Relaxed structures: SrPbCdO2Cl2

In SrPbCdO2Cl2, one Cl atom in 8 (next to 2 Cd and 2 Sr) was replaced by Se, Br or I. All runs used one cell of 28 atoms, in which the atoms and the lattice relaxed.

SrPbCdO2Cl2 (Cm), relaxed in HSE06:
{"group": "Cm", "cell": {"a": 12.281, "b": 3.904, "c": 7.535, "beta": 121.84}, "sites": [["Cd", "2a", 0.3115, 0.5, 0.263], ["Cl", "2a", 0.2628, 0, 0.9613], ["Cl", "2a", 0.3926, 0, 0.6195], ["O", "2a", 0.1234, 0.5, 0.19], ["O", "2a", 0.4992, 0.5, 0.3333], ["Pb", "2a", 0.116, 0.5, 0.4825], ["Sr", "2a", 0.4971, 0.5, 0.0025]]}

SrPbCdO2Cl2 (Cm), relaxed in r2SCAN+rVV10:
{"group": "Cm", "cell": {"a": 12.163, "b": 3.861, "c": 7.457, "beta": 122.27}, "sites": [["Cd", "2a", 0.3115, 0.5, 0.2657], ["Cl", "2a", 0.2619, 0, 0.9582], ["Cl", "2a", 0.3947, 0, 0.6157], ["O", "2a", 0.0011, 0, 0.3374], ["O", "2a", 0.1211, 0.5, 0.1876], ["Pb", "2a", 0.1204, 0.5, 0.4906], ["Sr", "2a", 0.492, 0.5, 0.9967]]}

SrPbCdO2Cl2 (Cm), relaxed in HISS:
{"group": "Cm", "cell": {"a": 12.228, "b": 3.87, "c": 7.48, "beta": 121.85}, "sites": [["Cd", "2a", 0.3115, 0.5, 0.2634], ["Cl", "2a", 0.2635, 0, 0.9621], ["Cl", "2a", 0.3924, 0, 0.6174], ["O", "2a", 0.1238, 0.5, 0.1912], ["O", "2a", 0.4994, 0.5, 0.3344], ["Pb", "2a", 0.1165, 0.5, 0.4833], ["Sr", "2a", 0.4957, 0.5, 0.0003]]}

Se substituting for Cl (next to 2 Cd and 2 Sr) in SrPbCdO2Cl2 (Cm), 1 in 8, spin-polarized, relaxed in HSE06:
28
Lattice="0 7.8702 0 3.8828 3.9351 -6.3893 -8.3527 3.9351 -6.4729" pbc="T T T"
Cl -4.597 9.849 -10.425
Cl -4.597 13.762 -10.425
Pb -1.763 7.87 -9.508
Pb -1.519 11.805 -9.449
O -0.952 5.931 -8.509
O -0.952 9.809 -8.509
Cd -4.997 11.805 -8.295
Cd -5.046 7.87 -8.153
Cd 1.114 5.869 -8.094
Cd 1.114 9.871 -8.094
O -2.975 11.805 -7.78
O -3.039 7.87 -7.661
Sr -2.282 5.904 -6.452
Sr -8.332 7.87 -6.473
Sr -2.282 9.836 -6.452
Sr -8.283 11.805 -6.489
Cl 0.48 3.935 -6.159
Cl -5.565 5.873 -6.249
Cl 0.473 7.87 -6.176
Cl -5.565 9.867 -6.249
Cl -2.42 3.935 -4.007
Se -2.564 7.87 -3.853
Pb 0.439 1.968 -3.078
Pb 0.439 5.902 -3.078
O 1.291 3.935 -2.152
O 1.306 7.87 -2.159
O -0.742 1.977 -1.173
O -0.742 5.893 -1.173

Se substituting for Cl (next to 2 Cd and 2 Sr) in SrPbCdO2Cl2 (Cm), 1 in 8, spin-polarized, relaxed in PBEsol:
28
Lattice="0 7.766 0 3.881 3.883 -6.2944 -8.1997 3.883 -6.2865" pbc="T T T"
Cl -4.483 9.716 -10.159
Cl -4.483 13.582 -10.159
Pb -1.7 7.766 -9.379
Pb -1.487 11.649 -9.354
O -0.883 5.856 -8.377
O -0.883 9.676 -8.377
Cd -4.87 11.649 -8.069
Cd 1.171 5.777 -7.961
Cd -4.928 7.766 -8.006
Cd 1.171 9.755 -7.961
O -2.874 11.649 -7.563
O -2.942 7.766 -7.48
Sr -8.08 3.883 -6.254
Sr -2.15 5.826 -6.291
Sr -8.111 7.766 -6.259
Sr -2.15 9.706 -6.291
Cl -5.495 5.821 -6.051
Cl 0.529 7.766 -6.068
Cl -5.495 9.71 -6.051
Cl 0.475 3.883 -5.996
Cl -2.374 3.883 -3.871
Se -2.359 7.766 -3.738
Pb 0.386 1.913 -3.081
Pb 0.386 5.853 -3.081
O 1.258 3.883 -2.183
O 1.298 7.766 -2.139
O -0.701 1.947 -1.106
O -0.701 5.819 -1.106

Se substituting for Cl (next to 2 Cd and 2 Sr) in SrPbCdO2Cl2 (Cm), 1 in 8, spin-polarized, relaxed in r2SCAN:
28
Lattice="0 7.8346 0 3.9046 3.9173 -6.3762 -8.2801 3.9173 -6.3871" pbc="T T T"
Cl -4.54 9.805 -10.315
Cl -4.54 13.699 -10.315
Pb -1.732 7.835 -9.477
Pb -1.49 11.752 -9.427
O -0.908 5.906 -8.48
O -0.908 9.763 -8.48
Cd -4.928 11.752 -8.198
Cd 1.165 5.846 -8.082
Cd -4.973 7.835 -8.107
Cd 1.165 9.823 -8.082
O -2.91 11.752 -7.691
O -2.972 7.835 -7.593
Sr -8.188 3.917 -6.37
Sr -2.189 5.879 -6.378
Sr -8.214 7.835 -6.366
Sr -2.189 9.79 -6.378
Cl -5.523 5.861 -6.166
Cl 0.529 7.835 -6.164
Cl -5.523 9.808 -6.166
Cl 0.5 3.917 -6.12
Cl -2.408 3.917 -3.94
Se -2.487 7.835 -3.81
Pb 0.421 1.947 -3.087
Pb 0.421 5.888 -3.087
O 1.284 3.917 -2.177
O 1.306 7.835 -2.156
O -0.717 1.968 -1.148
O -0.717 5.866 -1.148

Se substituting for Cl (next to 2 Cd and 2 Sr) in SrPbCdO2Cl2 (Cm), 1 in 8, spin-polarized, relaxed in r2SCAN+rVV10:
28
Lattice="0 7.7813 0 3.904 3.8907 -6.3254 -8.1937 3.8907 -6.284" pbc="T T T"
Cl -4.481 9.739 -10.178
Cl -4.481 13.605 -10.178
Pb -1.698 7.781 -9.399
Pb -1.457 11.672 -9.352
O -0.871 5.87 -8.404
O -0.871 9.693 -8.404
Cd -4.858 11.672 -8.082
Cd 1.193 5.812 -8
Cd -4.904 7.781 -8.011
Cd 1.193 9.751 -8
O -2.845 11.672 -7.592
O -2.91 7.781 -7.498
Sr -2.121 5.84 -6.289
Sr -2.121 9.723 -6.289
Sr -8.083 3.891 -6.249
Sr -8.096 7.781 -6.249
Cl -5.457 5.828 -6.057
Cl 0.564 7.781 -6.084
Cl -5.457 9.735 -6.057
Cl 0.531 3.891 -6.035
Cl -2.391 3.891 -3.88
Se -2.448 7.781 -3.759
Pb 0.408 1.929 -3.083
Pb 0.408 5.853 -3.083
O 1.272 3.891 -2.184
O 1.297 7.781 -2.15
O -0.695 1.956 -1.126
O -0.695 5.825 -1.126

Se substituting for Cl (next to 2 Cd and 2 Sr) in SrPbCdO2Cl2 (Cm), 1 in 8, spin-polarized, relaxed in HISS:
28
Lattice="0 7.7993 0 3.8804 3.8996 -6.3717 -8.2972 3.8996 -6.4245" pbc="T T T"
Cl -4.552 9.76 -10.359
Cl -4.552 13.637 -10.359
Pb -1.734 7.799 -9.464
Pb -1.534 11.699 -9.42
O -0.92 5.882 -8.476
O -0.92 9.716 -8.476
Cd -4.96 11.699 -8.241
Cd -4.999 7.799 -8.127
Cd 1.124 5.833 -8.038
Cd 1.124 9.765 -8.038
O -2.947 11.699 -7.745
O -3.004 7.799 -7.635
Sr -2.238 5.845 -6.419
Sr -8.241 7.799 -6.415
Sr -2.238 9.754 -6.419
Sr -8.201 11.699 -6.428
Cl -5.538 5.826 -6.22
Cl -5.538 9.772 -6.22
Cl 0.483 3.9 -6.133
Cl 0.503 7.799 -6.131
Cl -2.393 3.9 -3.961
Se -2.525 7.799 -3.837
Pb 0.426 1.952 -3.068
Pb 0.426 5.848 -3.068
O 1.289 3.9 -2.164
O 1.3 7.799 -2.161
O -0.733 1.959 -1.173
O -0.733 5.84 -1.173

Br substituting for Cl (next to 2 Cd and 2 Sr) in SrPbCdO2Cl2 (Cm), 1 in 8, relaxed in HSE06:
28
Lattice="0 7.8343 0 3.9574 3.9171 -6.4624 -8.3277 3.9171 -6.4329" pbc="T T T"
Cl -4.546 9.792 -10.45
Cl -4.546 13.711 -10.45
Pb -1.687 7.834 -9.562
Pb -1.69 11.751 -9.57
O -0.858 5.879 -8.597
O -6.996 7.834 -8.566
O -0.858 9.789 -8.597
O -7.014 11.751 -8.574
Cd -4.984 11.751 -8.159
Cd 1.165 5.897 -8.108
Cd -4.968 7.834 -8.144
Cd 1.165 9.771 -8.108
O -2.949 7.834 -7.69
O -2.962 11.751 -7.709
Sr -2.167 5.858 -6.509
Sr -2.167 9.811 -6.509
Sr -8.296 11.751 -6.451
Sr -8.269 7.834 -6.439
Cl 0.573 3.917 -6.212
Cl -5.546 5.872 -6.205
Cl 0.583 7.834 -6.202
Cl -5.546 9.797 -6.205
Cl -2.366 3.917 -4.015
Br -2.363 7.834 -3.959
Pb 0.481 1.966 -3.089
Pb 0.481 5.868 -3.089
O -0.762 1.97 -1.206
O -0.762 5.864 -1.206

Br substituting for Cl (next to 2 Cd and 2 Sr) in SrPbCdO2Cl2 (Cm), 1 in 8, relaxed in PBEsol:
28
Lattice="0 7.7483 0 3.932 3.8741 -6.3493 -8.2118 3.8741 -6.2823" pbc="T T T"
Cl -4.475 9.684 -10.206
Cl -4.475 13.561 -10.206
Pb -1.657 7.748 -9.437
Pb -1.655 11.622 -9.443
O -0.821 5.816 -8.46
O -0.821 9.68 -8.46
O -6.888 7.748 -8.41
Cd 1.188 5.844 -7.958
Cd -4.873 7.748 -7.983
Cd 1.188 9.653 -7.958
Cd -4.892 11.622 -7.998
O -2.876 7.748 -7.508
O -2.891 11.622 -7.528
Sr -2.076 5.793 -6.356
Sr -2.076 9.704 -6.356
Sr -8.135 3.874 -6.281
Sr -8.099 7.748 -6.266
Cl 0.546 3.874 -6.064
Cl -5.499 5.806 -6.037
Cl 0.549 7.748 -6.046
Cl -5.499 9.69 -6.037
Cl -2.338 3.874 -3.895
Br -2.348 7.748 -3.852
Pb 0.466 1.946 -3.095
Pb 0.466 5.802 -3.095
O 1.302 7.748 -2.136
O -0.734 1.952 -1.155
O -0.734 5.797 -1.155

Br substituting for Cl (next to 2 Cd and 2 Sr) in SrPbCdO2Cl2 (Cm), 1 in 8, relaxed in r2SCAN:
28
Lattice="0 7.7978 0 3.9674 3.8989 -6.4394 -8.2765 3.8989 -6.3657" pbc="T T T"
Cl -4.521 9.746 -10.351
Cl -4.521 13.647 -10.351
Pb -1.667 7.798 -9.53
Pb -1.67 11.697 -9.536
O -0.827 5.853 -8.563
O -0.827 9.743 -8.563
O -6.942 7.798 -8.506
Cd 1.2 5.879 -8.082
Cd -4.911 7.798 -8.095
Cd 1.2 9.716 -8.082
Cd -4.931 11.697 -8.109
O -2.897 7.798 -7.624
O -2.913 11.697 -7.641
Sr -8.213 3.899 -6.364
Sr -2.098 5.83 -6.441
Sr -2.098 9.765 -6.441
Sr -8.178 7.798 -6.349
Cl 0.583 3.899 -6.174
Cl 0.591 7.798 -6.157
Cl -5.518 5.844 -6.142
Cl -5.518 9.752 -6.142
Cl -2.368 3.899 -3.958
Br -2.375 7.798 -3.917
Pb 0.476 1.959 -3.1
Pb 0.476 5.839 -3.1
O 1.313 7.798 -2.15
O -0.742 1.964 -1.186
O -0.742 5.834 -1.186

Br substituting for Cl (next to 2 Cd and 2 Sr) in SrPbCdO2Cl2 (Cm), 1 in 8, relaxed in r2SCAN+rVV10:
28
Lattice="0 7.7451 0 3.9684 3.8725 -6.3879 -8.1975 3.8725 -6.2648" pbc="T T T"
Cl -4.472 9.68 -10.216
Cl -4.472 13.556 -10.216
Pb -1.636 7.745 -9.45
Pb -1.638 11.618 -9.455
O -0.792 5.814 -8.486
O -0.792 9.676 -8.486
O -6.867 7.745 -8.403
Cd 1.228 5.845 -8.005
Cd -4.842 7.745 -7.992
Cd 1.228 9.645 -8.005
Cd -4.864 11.618 -8.007
O -2.835 7.745 -7.526
O -2.852 11.618 -7.544
Sr -2.03 5.79 -6.35
Sr -2.03 9.7 -6.35
Sr -8.111 3.873 -6.249
Sr -8.072 7.745 -6.233
Cl 0.611 3.873 -6.095
Cl 0.615 7.745 -6.072
Cl -5.451 5.803 -6.037
Cl -5.451 9.687 -6.037
Cl -2.356 3.873 -3.898
Br -2.371 7.745 -3.861
Pb 0.469 1.947 -3.096
Pb 0.469 5.798 -3.096
O 1.306 7.745 -2.149
O -0.721 1.952 -1.166
O -0.721 5.793 -1.166

Br substituting for Cl (next to 2 Cd and 2 Sr) in SrPbCdO2Cl2 (Cm), 1 in 8, relaxed in HISS:
28
Lattice="0 7.7655 0 3.947 3.8828 -6.4163 -8.2852 3.8828 -6.3744" pbc="T T T"
Cl -4.525 9.706 -10.348
Cl -4.525 13.591 -10.348
Pb -1.678 7.766 -9.493
Pb -1.681 11.648 -9.5
O -0.844 5.828 -8.539
O -6.955 7.766 -8.502
O -0.844 9.703 -8.539
Cd -4.936 7.766 -8.083
Cd -4.952 11.648 -8.098
Cd 1.17 5.849 -8.048
Cd 1.17 9.682 -8.048
O -2.939 11.648 -7.654
O -2.925 7.766 -7.636
Sr -2.133 5.806 -6.442
Sr -8.204 7.766 -6.367
Sr -2.133 9.725 -6.442
Sr -8.232 11.648 -6.38
Cl 0.564 3.883 -6.166
Cl -5.523 5.82 -6.155
Cl 0.577 7.766 -6.152
Cl -5.523 9.711 -6.155
Cl -2.36 3.883 -3.959
Br -2.363 7.766 -3.917
Pb 0.473 1.95 -3.071
Pb 0.473 5.816 -3.071
O 1.312 7.766 -2.137
O -0.754 1.954 -1.203
O -0.754 5.812 -1.203

I substituting for Cl (next to 2 Cd and 2 Sr) in SrPbCdO2Cl2 (Cm), 1 in 8, relaxed in HSE06:
28
Lattice="0 7.8825 0 3.981 3.9413 -6.5599 -8.3228 3.9413 -6.4959" pbc="T T T"
Cl -4.505 9.85 -10.591
Cl -4.505 13.797 -10.591
Pb -1.657 7.882 -9.679
Pb -1.682 11.824 -9.7
O -0.844 5.919 -8.706
O -0.844 9.846 -8.706
O -6.982 7.883 -8.62
Cd -4.994 11.824 -8.276
Cd 1.176 5.955 -8.158
Cd -4.952 7.883 -8.24
Cd 1.176 9.81 -8.158
O -2.968 11.824 -7.854
O -2.931 7.882 -7.813
Sr -2.183 5.869 -6.657
Sr -2.183 9.896 -6.657
Sr -8.251 7.882 -6.487
Sr -8.303 11.824 -6.518
Cl 0.601 3.941 -6.309
Cl -5.503 5.902 -6.296
Cl 0.638 7.882 -6.288
Cl -5.503 9.863 -6.296
Cl -2.338 3.941 -4.111
I -2.348 7.883 -3.988
Pb 0.482 1.993 -3.082
Pb 0.482 5.89 -3.082
O 1.298 7.883 -2.152
O -0.756 1.997 -1.196
O -0.756 5.886 -1.196

I substituting for Cl (next to 2 Cd and 2 Sr) in SrPbCdO2Cl2 (Cm), 1 in 8, relaxed in PBEsol:
28
Lattice="0 7.7854 0 3.9652 3.8927 -6.4447 -8.1937 3.8927 -6.3239" pbc="T T T"
Cl -4.423 9.727 -10.319
Cl -4.423 13.629 -10.319
Pb -1.64 11.678 -9.564
Pb -1.617 7.785 -9.548
O -0.79 5.85 -8.567
O -0.79 9.721 -8.567
O -6.853 7.785 -8.445
Cd -4.836 7.785 -8.06
Cd -4.885 11.678 -8.096
Cd 1.215 5.909 -8.008
Cd 1.215 9.662 -8.008
O -2.88 11.678 -7.655
O -2.836 7.785 -7.615
Sr -2.057 5.797 -6.494
Sr -2.057 9.774 -6.494
Sr -8.045 7.785 -6.29
Sr -8.12 11.678 -6.327
Cl 0.568 3.893 -6.157
Cl -5.455 5.827 -6.102
Cl 0.587 7.785 -6.12
Cl -5.455 9.744 -6.102
Cl -2.3 3.893 -3.952
I -2.343 7.785 -3.874
Pb 0.47 1.971 -3.091
Pb 0.47 5.814 -3.091
O 1.288 7.785 -2.149
O -0.723 1.979 -1.141
O -0.723 5.807 -1.141

I substituting for Cl (next to 2 Cd and 2 Sr) in SrPbCdO2Cl2 (Cm), 1 in 8, relaxed in r2SCAN:
28
Lattice="0 7.8418 0 3.9961 3.9209 -6.5355 -8.2644 3.9209 -6.4173" pbc="T T T"
Cl -4.479 9.797 -10.474
Cl -4.479 13.728 -10.474
Pb -1.66 11.763 -9.661
Pb -1.631 7.842 -9.647
O -0.803 5.891 -8.674
O -0.803 9.793 -8.674
O -6.913 7.842 -8.547
Cd -4.88 7.842 -8.181
Cd -4.931 11.763 -8.212
Cd 1.221 5.949 -8.137
Cd 1.221 9.735 -8.137
O -2.909 11.763 -7.774
O -2.865 7.842 -7.738
Sr -2.088 5.838 -6.586
Sr -2.088 9.845 -6.586
Sr -8.138 7.842 -6.384
Sr -8.209 11.763 -6.421
Cl 0.598 3.921 -6.27
Cl -5.48 5.869 -6.218
Cl 0.634 7.842 -6.234
Cl -5.48 9.815 -6.218
Cl -2.34 3.921 -4.024
I -2.366 7.842 -3.945
Pb 0.485 1.987 -3.095
Pb 0.485 5.855 -3.095
O 1.298 7.842 -2.161
O -0.733 1.992 -1.174
O -0.733 5.849 -1.174

I substituting for Cl (next to 2 Cd and 2 Sr) in SrPbCdO2Cl2 (Cm), 1 in 8, relaxed in r2SCAN+rVV10:
28
Lattice="0 7.7827 0 4.0031 3.8913 -6.4775 -8.1816 3.8913 -6.3007" pbc="T T T"
Cl -4.427 9.722 -10.315
Cl -4.427 13.626 -10.315
Pb -1.597 7.783 -9.555
Pb -1.623 11.674 -9.567
O -0.76 5.848 -8.587
O -0.76 9.717 -8.587
O -6.83 7.783 -8.43
Cd -4.803 7.783 -8.062
Cd -4.859 11.674 -8.098
Cd 1.258 5.916 -8.047
Cd 1.258 9.649 -8.047
O -2.842 11.674 -7.663
O -2.794 7.783 -7.624
Sr -2.007 5.793 -6.482
Sr -2.007 9.772 -6.482
Sr -8.102 3.891 -6.292
Sr -8.017 7.783 -6.252
Cl 0.637 3.891 -6.18
Cl -5.418 5.823 -6.095
Cl 0.653 7.783 -6.131
Cl -5.418 9.742 -6.095
Cl -2.32 3.891 -3.958
I -2.369 7.783 -3.882
Pb 0.479 1.974 -3.092
Pb 0.479 5.809 -3.092
O 1.292 7.783 -2.162
O -0.71 1.983 -1.153
O -0.71 5.8 -1.153

I substituting for Cl (next to 2 Cd and 2 Sr) in SrPbCdO2Cl2 (Cm), 1 in 8, relaxed in HISS:
28
Lattice="0 7.8127 0 3.9736 3.9064 -6.516 -8.2762 3.9064 -6.4336" pbc="T T T"
Cl -4.48 9.762 -10.484
Cl -4.48 13.676 -10.484
Pb -1.643 7.813 -9.614
Pb -1.668 11.719 -9.631
O -0.823 5.868 -8.651
O -0.823 9.757 -8.651
O -6.934 7.813 -8.552
Cd -4.912 7.813 -8.18
Cd -4.955 11.719 -8.218
Cd 1.186 5.91 -8.099
Cd 1.186 9.715 -8.099
O -2.901 7.813 -7.761
O -2.94 11.719 -7.798
Sr -2.139 5.817 -6.594
Sr -2.139 9.809 -6.594
Sr -8.173 7.813 -6.411
Sr -8.226 11.719 -6.444
Cl 0.582 3.906 -6.264
Cl -5.481 5.848 -6.241
Cl 0.628 7.813 -6.235
Cl -5.481 9.777 -6.241
Cl -2.33 3.906 -4.036
I -2.351 7.813 -3.951
Pb 0.475 1.977 -3.065
Pb 0.475 5.835 -3.065
O 1.298 7.813 -2.15
O -0.747 1.98 -1.19
O -0.747 5.833 -1.19
